Relaxed structures: GeO2

In GeO2, every O atom was replaced by S or Se. Each began in the structure of GeO2, and the atoms and the lattice relaxed within its symmetry.

GeO2 (Pbcn), relaxed in PBEsol (Quantum ESPRESSO):
{"group": "Pbcn", "cell": {"a": 4.328, "b": 5.349, "c": 4.793}, "sites": [["Ge", "4c", 0, 0.1585, 0.75], ["O", "8d", 0.2327, 0.1119, 0.0787]]}

GeS2 (Ibam), relaxed in PBEsol (Quantum ESPRESSO):
{"group": "Ibam", "cell": {"a": 6.688, "b": 8.386, "c": 5.875}, "sites": [["Ge", "4a", 0, 0, 0.25], ["S", "8j", 0.1832, 0.1376, 0]]}

GeSe2 (Pbcn), unstable to distortion according to a learned potential, relaxed in PBEsol (Quantum ESPRESSO):
{"group": "Pbcn", "cell": {"a": 5.694, "b": 6.661, "c": 7.164}, "sites": [["Ge", "4c", 0, 0.077, 0.75], ["Se", "8d", 0.1537, 0.3766, 0.5186]]}
